Relaxed structures: Fe2Co2PtNi

In Fe2Co2PtNi, every Fe atom was replaced by Cu, Mo or Ru. Each began in the structure of Fe2Co2PtNi, and the atoms and the lattice relaxed within its symmetry.

Fe2Co2PtNi (P4/mmm), spin-polarized, relaxed in r2SCAN:
{"group": "P4/mmm", "cell": {"a": 2.857, "c": 8.874}, "sites": [["Co", "2h", 0.5, 0.5, 0.1919], ["Fe", "2g", 0, 0, 0.3372], ["Ni", "1d", 0.5, 0.5, 0.5], ["Pt", "1a", 0, 0, 0]]}

Fe2Co2PtNi (P4/mmm), spin-polarized, relaxed in PBEsol:
{"group": "P4/mmm", "cell": {"a": 2.847, "c": 8.642}, "sites": [["Co", "2h", 0.5, 0.5, 0.1954], ["Fe", "2g", 0, 0, 0.3386], ["Ni", "1d", 0.5, 0.5, 0.5], ["Pt", "1a", 0, 0, 0]]}

Fe2Co2PtNi (P4/mmm), spin-polarized, relaxed in HSEsol:
{"group": "P4/mmm", "cell": {"a": 2.843, "c": 8.944}, "sites": [["Co", "2h", 0.5, 0.5, 0.1883], ["Fe", "2g", 0, 0, 0.3345], ["Ni", "1d", 0.5, 0.5, 0.5], ["Pt", "1a", 0, 0, 0]]}

Fe2Co2PtNi (P4/mmm), spin-polarized, relaxed in HSE06:
{"group": "P4/mmm", "cell": {"a": 2.88, "c": 9.031}, "sites": [["Co", "2h", 0.5, 0.5, 0.1866], ["Fe", "2g", 0, 0, 0.3347], ["Ni", "1d", 0.5, 0.5, 0.5], ["Pt", "1a", 0, 0, 0]]}

Cu2Co2PtNi (P4/mmm), spin-polarized, relaxed in PBEsol:
{"group": "P4/mmm", "cell": {"a": 2.594, "c": 10.352}, "sites": [["Co", "2h", 0.5, 0.5, 0.1801], ["Cu", "2g", 0, 0, 0.3425], ["Ni", "1d", 0.5, 0.5, 0.5], ["Pt", "1a", 0, 0, 0]]}

Cu2Co2PtNi (P4/mmm), spin-polarized, relaxed in HSE06 (doubtful):
{"group": "P4/mmm", "cell": {"a": 2.69, "c": 10.755}, "sites": [["Co", "2h", 0.5, 0.5, 0.1746], ["Cu", "2g", 0, 0, 0.3431], ["Ni", "1d", 0.5, 0.5, 0.5], ["Pt", "1a", 0, 0, 0]]}

Mo2Co2PtNi (P4/mmm), unstable to distortion according to a learned potential, relaxed in PBEsol:
{"group": "P4/mmm", "cell": {"a": 3.107, "c": 7.975}, "sites": [["Co", "2h", 0.5, 0.5, 0.1873], ["Mo", "2g", 0, 0, 0.3291], ["Ni", "1d", 0.5, 0.5, 0.5], ["Pt", "1a", 0, 0, 0]]}

Mo2Co2PtNi (P4/mmm), unstable to distortion according to a learned potential, relaxed in HSE06:
{"group": "P4/mmm", "cell": {"a": 3.113, "c": 7.942}, "sites": [["Co", "2h", 0.5, 0.5, 0.1927], ["Mo", "2g", 0, 0, 0.33], ["Ni", "1d", 0.5, 0.5, 0.5], ["Pt", "1a", 0, 0, 0]]}

Ru2Co2PtNi (P4/mmm), spin-polarized, unstable to distortion according to a learned potential, relaxed in PBEsol:
{"group": "P4/mmm", "cell": {"a": 3.029, "c": 8.05}, "sites": [["Co", "2h", 0.5, 0.5, 0.1798], ["Ni", "1d", 0.5, 0.5, 0.5], ["Pt", "1a", 0, 0, 0], ["Ru", "2g", 0, 0, 0.3389]]}

Ru2Co2PtNi (P4/mmm), spin-polarized, unstable to distortion according to a learned potential, relaxed in HSEsol:
{"group": "P4/mmm", "cell": {"a": 3.012, "c": 8.394}, "sites": [["Co", "2h", 0.5, 0.5, 0.1808], ["Ni", "1d", 0.5, 0.5, 0.5], ["Pt", "1a", 0, 0, 0], ["Ru", "2g", 0, 0, 0.3453]]}

Mo2Co2PtNi (P4/mmm), held on the lattice of Fe2Co2PtNi, relaxed in r2SCAN:
{"group": "P4/mmm", "cell": {"a": 2.857, "c": 8.873}, "sites": [["Co", "2h", 0.5, 0.5, 0.1785], ["Mo", "2g", 0, 0, 0.3249], ["Ni", "1d", 0.5, 0.5, 0.5], ["Pt", "1a", 0, 0, 0]]}

Mo2Co2PtNi (P4/mmm), held on the lattice of Fe2Co2PtNi, relaxed in PBEsol:
{"group": "P4/mmm", "cell": {"a": 2.847, "c": 8.642}, "sites": [["Co", "2h", 0.5, 0.5, 0.1777], ["Mo", "2g", 0, 0, 0.3257], ["Ni", "1d", 0.5, 0.5, 0.5], ["Pt", "1a", 0, 0, 0]]}

Mo2Co2PtNi (P4/mmm), held on the lattice of Fe2Co2PtNi, relaxed in HSE06:
{"group": "P4/mmm", "cell": {"a": 2.88, "c": 9.032}, "sites": [["Co", "2h", 0.5, 0.5, 0.1826], ["Mo", "2g", 0, 0, 0.3245], ["Ni", "1d", 0.5, 0.5, 0.5], ["Pt", "1a", 0, 0, 0]]}
